Relaxed structures: Zr2AuGa3

In Zr2AuGa3, every Au atom was replaced by Ni, Cu or Ag. Each began in the structure of Zr2AuGa3, and the atoms and the lattice relaxed within its symmetry.

Zr2NiGa3 (R-3m), relaxed in PBEsol (VASP):
{"group": "R-3m", "cell": {"a": 5.192, "c": 12.188}, "sites": [["Ga", "9d", 0, 0.5, 0.5], ["Ni", "3a", 0, 0, 0], ["Zr", "6c", 0, 0, 0.3739]]}

Zr2CuGa3 (R-3m), relaxed in PBEsol (VASP):
{"group": "R-3m", "cell": {"a": 5.208, "c": 12.325}, "sites": [["Cu", "3a", 0, 0, 0], ["Ga", "9d", 0, 0.5, 0.5], ["Zr", "6c", 0, 0, 0.3751]]}

Zr2AgGa3 (R-3m), relaxed in PBEsol (VASP):
{"group": "R-3m", "cell": {"a": 5.283, "c": 12.73}, "sites": [["Ag", "3a", 0, 0, 0], ["Ga", "9d", 0, 0.5, 0.5], ["Zr", "6c", 0, 0, 0.3762]]}

Zr2NiGa3 (R-3m), held on the lattice of Zr2AuGa3, relaxed in r2SCAN (VASP):
{"group": "R-3m", "cell": {"a": 5.297, "c": 12.916}, "sites": [["Ga", "9d", 0, 0.5, 0.5], ["Ni", "3a", 0, 0, 0], ["Zr", "6c", 0, 0, 0.3731]]}

Zr2NiGa3 (R-3m), held on the lattice of Zr2AuGa3, relaxed in PBEsol (VASP):
{"group": "R-3m", "cell": {"a": 5.261, "c": 12.835}, "sites": [["Ga", "9d", 0, 0.5, 0.5], ["Ni", "3a", 0, 0, 0], ["Zr", "6c", 0, 0, 0.3733]]}
